Relaxed structures: Si3C2Ge

Films of Si3C2Ge with (100) faces were cut to different thicknesses. Each has the bulk's composition, and bare surfaces. Indices refer to the conventional cell of the ordered crystal (I-4m2). The in-plane lattice was held at the bulk's, and all atoms relaxed.

Si3C2Ge (I-4m2), relaxed in r2SCAN (VASP):
{"group": "I-4m2", "cell": {"a": 3.286, "c": 14.667}, "sites": [["C", "4e", 0, 0, 0.1795], ["Ge", "2b", 0, 0, 0.5], ["Si", "2d", 0, 0.5, 0.75], ["Si", "4f", 0, 0.5, 0.1092]]}

The (100) surface of Si3C2Ge (I-4m2), 4.9 Å film, relaxed in r2SCAN (VASP):
18
Lattice="3.2862 0 0 0 14.6665 0 0 0 16.248" pbc="T T F"
Ge 1.643 14.467 5.82
C 1.643 10.263 6.523
C 1.643 4.704 6.583
Si 0 5.497 6.575
Si 0 11.021 6.773
Si 0 1.181 6.878
C 0 2.576 8.124
Si 1.643 3.649 8.124
Ge 0 7.399 8.124
Si 1.643 9.301 8.124
C 0 12.376 8.124
Si 1.643 13.432 8.124
Si 0 1.181 9.37
Si 0 11.021 9.475
C 1.643 4.704 9.665
Si 0 5.497 9.673
C 1.643 10.263 9.725
Ge 1.643 14.467 10.428

The (100) surface of Si3C2Ge (I-4m2), 6.5 Å film, relaxed in r2SCAN (VASP):
24
Lattice="3.2862 0 0 0 14.6665 0 0 0 17.8721" pbc="T T F"
Ge 1.643 14.582 6.094
C 1.643 10.42 6.38
Si 0 5.347 6.503
C 1.643 4.565 6.684
Si 0 11.118 6.723
Si 0 1.101 7.256
Ge 0 7.413 7.579
Si 1.643 9.097 7.651
Si 1.643 3.579 8.239
C 0 12.255 8.207
Si 1.643 13.322 8.242
C 0 2.533 8.432
C 1.643 9.867 9.44
Si 0 5.989 9.63
Si 0 10.912 9.633
C 1.643 4.922 9.665
Si 0 1.764 10.221
Ge 1.643 0.079 10.293
Si 1.643 8.434 10.616
Si 1.643 3.784 11.149
C 0 11.898 11.188
Si 1.643 12.68 11.369
C 0 3.087 11.492
Ge 0 7.249 11.778

The (100) surface of Si3C2Ge (I-4m2), 8.1 Å film, relaxed in r2SCAN (VASP):
30
Lattice="3.2862 0 0 0 14.6665 0 0 0 19.4961" pbc="T T F"
Ge 1.643 14.593 5.736
Si 0 5.538 6.567
C 1.643 10.145 6.581
C 1.643 4.747 6.662
Si 0 10.854 6.824
Si 0 1.114 6.923
Si 1.643 13.288 7.863
Ge 0 7.404 7.987
C 0 2.555 8.134
Si 1.643 3.607 8.091
Si 1.643 9.12 8.117
C 0 12.25 8.081
Si 0 1.588 9.748
C 1.643 4.626 9.748
Si 0 5.692 9.748
C 1.643 10.135 9.748
Si 0 11.224 9.748
Ge 1.643 14.635 9.748
C 0 2.555 11.362
Si 1.643 3.607 11.405
Si 1.643 9.12 11.379
C 0 12.25 11.415
Ge 0 7.404 11.509
Si 1.643 13.288 11.633
Si 0 1.114 12.574
Si 0 10.854 12.672
C 1.643 4.747 12.834
Si 0 5.538 12.929
C 1.643 10.145 12.915
Ge 1.643 14.593 13.76

The (100) surface of Si3C2Ge (I-4m2), 9.7 Å film, relaxed in r2SCAN (VASP):
36
Lattice="3.2862 0 0 0 14.6665 0 0 0 21.1201" pbc="T T F"
Ge 1.643 14.622 5.808
C 1.643 10.289 6.497
Si 0 5.387 6.585
C 1.643 4.589 6.701
Si 0 10.982 6.793
Si 0 1.023 7.101
Ge 0 7.432 7.71
Si 1.643 9.13 7.931
Si 1.643 13.366 7.947
C 0 12.299 8.137
Si 1.643 3.499 8.18
C 0 2.47 8.31
Si 0 5.714 9.513
C 1.643 10.082 9.62
C 1.643 4.684 9.714
Si 0 11.156 9.687
Ge 1.643 14.655 9.919
Si 0 1.617 10.006
Si 1.643 8.95 11.114
Ge 0 7.322 11.201
Si 1.643 3.823 11.433
C 0 12.018 11.406
C 0 2.749 11.5
Si 1.643 13.048 11.607
C 1.643 9.803 12.81
Si 0 10.832 12.941
C 1.643 4.966 12.983
Si 0 1.797 13.189
Si 0 6.033 13.173
Ge 1.643 0.098 13.41
Si 1.643 8.356 14.019
Si 1.643 3.649 14.327
C 0 11.922 14.419
Si 1.643 12.72 14.535
C 0 2.956 14.623
Ge 0 7.289 15.313

The (100) surface of Si3C2Ge (I-4m2), 9.7 Å film, relaxed in PBEsol (VASP):
36
Lattice="3.2481 0 0 0 14.8961 0 0 0 21.1201" pbc="T T F"
Ge 1.624 14.885 5.791
C 1.624 10.44 6.461
Si 0 5.47 6.635
C 1.624 4.656 6.74
Si 0 11.155 6.794
Si 0 0.949 7.28
Ge 0 7.539 7.747
Si 1.624 9.315 7.92
Si 1.624 13.57 7.903
C 0 12.495 8.124
Si 1.624 3.55 8.215
C 0 2.516 8.356
Si 0 5.785 9.53
C 1.624 10.264 9.592
C 1.624 4.755 9.741
Si 0 11.346 9.662
Ge 1.624 14.877 9.898
Si 0 1.67 10.049
Si 1.624 9.119 11.071
Ge 0 7.429 11.222
C 0 12.203 11.379
C 0 2.816 11.528
Si 1.624 3.898 11.458
Si 1.624 13.233 11.591
C 1.624 9.964 12.764
Si 0 10.998 12.905
C 1.624 5.047 12.996
Si 0 1.867 13.2
Si 0 6.122 13.217
Ge 1.624 0.091 13.373
Si 1.624 8.397 13.84
Si 1.624 3.707 14.327
C 0 12.104 14.38
Si 1.624 12.918 14.485
C 0 2.992 14.659
Ge 0 7.437 15.329
